Relaxed structures: LaY5O9

The amount of Sr in LaY5O9 was varied, by putting it in place of one Y atom (site 3 of 5) in cells of 30 and 15 atoms. In each cell the atoms and the lattice relaxed.

LaY5O9 (Cm), relaxed in PBE (VASP):
{"group": "Cm", "cell": {"a": 14.12, "b": 3.551, "c": 8.745, "beta": 99.44}, "sites": [["La", "2a", 0.0402, 0, 0.8076], ["O", "2a", 0.0074, 0.5, 0.0065], ["O", "2a", 0.0196, 0.5, 0.6358], ["O", "2a", 0.1285, 0, 0.2899], ["O", "2a", 0.1833, 0, 0.9847], ["O", "2a", 0.1935, 0, 0.6362], ["O", "2a", 0.29, 0.5, 0.3819], ["O", "2a", 0.33, 0.5, 0.0294], ["O", "2a", 0.3672, 0.5, 0.7138], ["O", "2a", 0.4655, 0, 0.3329], ["Y", "2a", 0.1334, 0.5, 0.4854], ["Y", "2a", 0.1964, 0.5, 0.1426], ["Y", "2a", 0.3102, 0, 0.8633], ["Y", "2a", 0.3636, 0, 0.5066], ["Y", "2a", 0.471, 0.5, 0.1833]]}

Sr substituting for Y (site 3 of 5) in LaY5O9 (Cm), 10% Sr, spin-polarized, relaxed in PBE (VASP):
30
Lattice="0.0029 -7.1666 -0.0007 7.0879 -1.7945 0.0067 -1.5372 3.5848 8.7023" pbc="T T T"
O 0.042 -1.764 0.046
O 4.501 -5.479 0.221
O 4.438 -1.687 0.229
Y 2.42 -1.775 1.147
Y 2.521 -5.388 1.204
La 6.224 -5.379 1.71
La 6.219 -1.796 1.652
O 1.423 0.042 2.427
O 1.4 -3.631 2.57
O 3.822 -5.371 3.136
O 6.204 -7.196 3.166
O 6.252 -3.566 3.183
O 3.662 -1.801 3.192
Y 1.112 -5.355 4.306
Y 1.204 -1.821 4.295
Y 4.408 -3.581 4.482
Y 4.354 -0.002 4.462
O 2.084 0.024 5.14
O 1.987 -3.613 5.402
O -0.409 -1.759 5.849
O -0.559 1.772 5.833
O 4.253 -5.257 6.107
O 4.217 -1.916 6.128
Y -0.811 -3.558 7.078
Y -0.865 -0.019 7.134
Sr 2.992 0.003 7.435
Y 3.036 -3.582 7.473
O 0.928 -3.557 8.434
O 5.418 -3.612 8.612
O 0.827 -0.023 8.567

Sr substituting for Y (site 3 of 5) in LaY5O9 (Cm), 20% Sr, spin-polarized, relaxed in PBE (VASP):
15
Lattice="0 -3.583 0 -7.2275 1.7915 0.0061 1.5816 0 -8.7837" pbc="T T T"
O 1.504 -1.792 -8.764
O -1.116 0 -8.495
Y -3.125 0 -7.571
La 0.631 0 -7.088
O -4.275 -1.792 -6.206
O -1.816 0 -5.678
O 0.665 -1.792 -5.535
Y -4.557 0 -4.451
Y -1.265 -1.792 -4.344
O -3.505 -1.792 -3.681
O -1.206 0 -2.763
O -5.879 0 -2.701
Y -6.534 -1.792 -1.546
Sr -2.625 -1.792 -1.305
O -4.836 -1.792 -0.1
